Crystal record: Mg2PbO4 (C2/m)

This crystal was derived from Cd2SnO4 (C2/m) by replacing Cd by Mg, then replacing Sn by Pb.

VASP relaxed the cell in r2SCAN, with PBE PAW potentials (O, Mg, Pb_d), a 520 eV cutoff, Gaussian smearing of 0.02 eV. That geometry also served for the hybrid HSE06 (VASP). A copy was also relaxed with PBEsol (VASP).

Computing times, on virtual CPUs of a shared Intel Xeon server
Method | k-points | One run
r2SCAN (VASP) | 8×5×8 | 3 min on 1 CPU
PBEsol (VASP) | 8×5×8 | 68 s on 1 CPU
TPSS (VASP) | 8×5×8 | 3.2 min on 1 CPU
mTASK (VASP) | 8×5×8 | 2.3 min on 1 CPU
CAM-B3LYP (VASP) | 4×3×4 | 3.4 min on 4 CPUs
HSE06 (VASP) | 5×3×5 | 4.2 min on 8 CPUs
HSE06+BSE (VASP) | 8×5×8 | 17 min on 16 CPUs
One run is the wall time to compute the 7-atom cell from scratch, at fixed geometry with those k-points, plus any analysis of its bands, orbitals and charges, which differs between methods. Semilocal runs correct the energies, forces and stresses of HSE06 (VASP) for a coarse k-mesh, and a single run's time leaves them out. The time of a method with +BSE in its name includes its semilocal bands and screening, but not the run whose gap it borrows.

Spin-orbit coupling is left out of the properties listed below, though the crystal holds Pb. Optical values are for the mean permittivity over polarisations, from direct transitions, broadened by 0.1 eV or more, and lack excitons, local fields and phonons. They have a k-mesh of their own (14×8×14), which can leave them a few per cent off. For HSE06 they come from the transitions of r2SCAN, all moved by the difference between the direct gaps, which can jump by a few tenths of an eV where that gap changes its k-point or its bands. The onset of absorption is not the band gap. In tests on known crystals, it was typically 23% too low in PBEsol and 8% too low in r2SCAN, but 9% too high with the hybrid HSE06. In tests on transparent crystals, the index at 589 nm was typically 11% too high in PBEsol and 6% too high in r2SCAN, and 3 or 4% off with the hybrid HSE06. The HSE06 k-mesh is coarse, which can put its gap about 0.05 eV off.

data_Mg2PbO4
_symmetry_space_group_name_H-M 'C2/m'
_symmetry_Int_Tables_number 12
_cell_length_a 11.126
_cell_length_b 3.264
_cell_length_c 5.146
_cell_angle_alpha 90
_cell_angle_beta 114.58
_cell_angle_gamma 90
loop_
_atom_site_label
_atom_site_fract_x
_atom_site_fract_y
_atom_site_fract_z
O1 0.1375 0 0.434
O2 0.3688 0 0.0307
Mg1 0.3007 0 0.3291
Pb1 0 0 0

Mg has 4 O at 1.97 to 2.10 Å; Pb has 6 O at 2.12 to 2.24 Å.

Property | r2SCAN | HSE06 | PBEsol
Band gap (eV) | 1.80 | 2.70 | 1.29
Formation energy (eV/atom) | −2.083 | n/a | −1.936
Volume per atom (Å³) | 12.14 | n/a | 12.14
Onset of strong absorption (10 per μm), in eV | 3.02 | 3.64 | 2.57
Reflectance at 589 nm (%) | 16.3 | 11.7 | 18.0
Refractive index at 589 nm | 2.35 | 2.04 | 2.44

In r2SCAN the gap is indirect; the valence edge is mainly O p; the conduction edge is mainly O p, Pb s and O s. CAM-B3LYP typically makes a semiconductor's gap 2.5 eV too wide. The hybrid CAM-B3LYP in the program VASP disagrees on the band gap, giving 5.67 eV.

At 0 K, PBEsol finds almost no stiffness against one strain.